Relaxed structures: CaHfCo5Ni5

A uniaxial stress strained CaHfCo5Ni5 along [010]. Positive strain is tensile. Indices refer to the conventional cell of the ordered crystal (Cmm2). On the hexagonal axes of the simpler crystal in which Co and Ni aren't told apart, [010] is of the type <10-10>. The atoms and the rest of the lattice relaxed, so that the only stress is the imposed one.

CaHfCo5Ni5 (Cmm2), -1.2% uniaxial strain along [010], spin-polarized, relaxed in LDA (VASP):
{"group": "Cmm2", "cell": {"a": 4.731, "b": 8.012, "c": 7.696}, "sites": [["Ca", "2a", 0, 0, 0.9979], ["Co", "2b", 0, 0.5, 0.2692], ["Co", "4e", 0, 0.3166, 0.4994], ["Co", "4e", 0, 0.3517, 0.0019], ["Hf", "2a", 0, 0, 0.4973], ["Ni", "2b", 0, 0.5, 0.7341], ["Ni", "4c", 0.25, 0.25, 0.2458], ["Ni", "4c", 0.25, 0.25, 0.7537]]}

CaHfCo5Ni5 (Cmm2), -2.4% uniaxial strain along [010], spin-polarized, relaxed in LDA (VASP):
{"group": "Cmm2", "cell": {"a": 4.748, "b": 7.914, "c": 7.729}, "sites": [["Ca", "2a", 0, 0, 0.9979], ["Co", "2b", 0, 0.5, 0.2665], ["Co", "4e", 0, 0.3198, 0.4993], ["Co", "4e", 0, 0.3497, 0.0019], ["Hf", "2a", 0, 0, 0.4979], ["Ni", "2b", 0, 0.5, 0.7366], ["Ni", "4c", 0.25, 0.25, 0.2469], ["Ni", "4c", 0.25, 0.25, 0.7525]]}

CaHfCo5Ni5 (Cmm2), -3.6% uniaxial strain along [010], spin-polarized, relaxed in LDA (VASP):
{"group": "Cmm2", "cell": {"a": 4.766, "b": 7.817, "c": 7.764}, "sites": [["Ca", "2a", 0, 0, 0.9979], ["Co", "2b", 0, 0.5, 0.2626], ["Co", "4e", 0, 0.3246, 0.4992], ["Co", "4e", 0, 0.3473, 0.0018], ["Hf", "2a", 0, 0, 0.4986], ["Ni", "2b", 0, 0.5, 0.7399], ["Ni", "4c", 0.25, 0.25, 0.2485], ["Ni", "4c", 0.25, 0.25, 0.7509]]}

CaHfCo5Ni5 (Cmm2), -3.6% uniaxial strain along [010], other dimensions held, spin-polarized, relaxed in LDA (VASP):
{"group": "Cmm2", "cell": {"a": 4.715, "b": 7.817, "c": 7.662}, "sites": [["Ca", "2a", 0, 0, 0.9981], ["Co", "2b", 0, 0.5, 0.2647], ["Co", "4e", 0, 0.3216, 0.4993], ["Co", "4e", 0, 0.3484, 0.0018], ["Hf", "2a", 0, 0, 0.4979], ["Ni", "2b", 0, 0.5, 0.7381], ["Ni", "4c", 0.25, 0.25, 0.2473], ["Ni", "4c", 0.25, 0.25, 0.7523]]}
